Relaxed structures: In3P2As

The P and As atoms of In3P2As were arranged in different patterns on the sites that they share. All patterns used one cell of 12 atoms with 6 of these sites, and the atoms and the lattice relaxed.

In3P2As (P-4m2), P-4m2 order with 44% unlike pairs, relaxed in HSE06 (VASP):
{"group": "P-4m2", "cell": {"a": 4.219, "c": 17.906}, "sites": [["As", "2e", 0, 0, 0.3314], ["In", "2g", 0, 0.5, 0.0814], ["In", "2g", 0, 0.5, 0.4183], ["In", "2g", 0, 0.5, 0.7556], ["P", "1a", 0, 0, 0], ["P", "1c", 0.5, 0.5, 0.5], ["P", "2f", 0.5, 0.5, 0.1629]]}

In3P2As (P-4m2), P-4m2 order with 44% unlike pairs, relaxed in PBEsol (GPAW):
{"group": "P-4m2", "cell": {"a": 4.202, "c": 17.785}, "sites": [["As", "2e", 0, 0, 0.3313], ["In", "2g", 0, 0.5, 0.0813], ["In", "2g", 0, 0.5, 0.4184], ["In", "2g", 0, 0.5, 0.7558], ["P", "1a", 0, 0, 0], ["P", "1c", 0.5, 0.5, 0.5], ["P", "2f", 0.5, 0.5, 0.1627]]}

In3P2As (P-4m2), P-4m2 order with 44% unlike pairs, relaxed in r2SCAN (VASP):
{"group": "P-4m2", "cell": {"a": 4.225, "c": 17.899}, "sites": [["As", "2e", 0, 0, 0.3314], ["In", "2g", 0, 0.5, 0.0814], ["In", "2g", 0, 0.5, 0.4184], ["In", "2g", 0, 0.5, 0.7556], ["P", "1a", 0, 0, 0], ["P", "1c", 0.5, 0.5, 0.5], ["P", "2f", 0.5, 0.5, 0.1628]]}

In3P2As (I-4m2), relaxed in HSE06 (VASP):
{"group": "I-4m2", "cell": {"a": 4.219, "c": 17.907}, "sites": [["As", "2b", 0, 0, 0.5], ["In", "2c", 0, 0.5, 0.25], ["In", "4f", 0, 0.5, 0.587], ["P", "4e", 0, 0, 0.1685]]}

In3P2As (P-4m2), P-4m2 order with 22% unlike pairs, relaxed in HSE06 (VASP):
{"group": "P-4m2", "cell": {"a": 4.219, "c": 17.902}, "sites": [["As", "2g", 0, 0.5, 0.4129], ["In", "1b", 0.5, 0.5, 0], ["In", "1d", 0, 0, 0.5], ["In", "2e", 0, 0, 0.1628], ["In", "2f", 0.5, 0.5, 0.3258], ["P", "2g", 0, 0.5, 0.0814], ["P", "2g", 0, 0.5, 0.7557]]}

In3P2As (P-4m2), P-4m2 order with 22% unlike pairs, relaxed in PBEsol (GPAW):
{"group": "P-4m2", "cell": {"a": 4.202, "c": 17.783}, "sites": [["As", "2g", 0, 0.5, 0.4128], ["In", "1b", 0.5, 0.5, 0], ["In", "1d", 0, 0, 0.5], ["In", "2e", 0, 0, 0.1626], ["In", "2f", 0.5, 0.5, 0.3255], ["P", "2g", 0, 0.5, 0.0813], ["P", "2g", 0, 0.5, 0.756]]}

In3P2As (P-4m2), P-4m2 order with 22% unlike pairs, relaxed in r2SCAN (VASP):
{"group": "P-4m2", "cell": {"a": 4.225, "c": 17.897}, "sites": [["As", "2g", 0, 0.5, 0.4129], ["In", "1b", 0.5, 0.5, 0], ["In", "1d", 0, 0, 0.5], ["In", "2e", 0, 0, 0.1627], ["In", "2f", 0.5, 0.5, 0.3257], ["P", "2g", 0, 0.5, 0.0814], ["P", "2g", 0, 0.5, 0.7558]]}
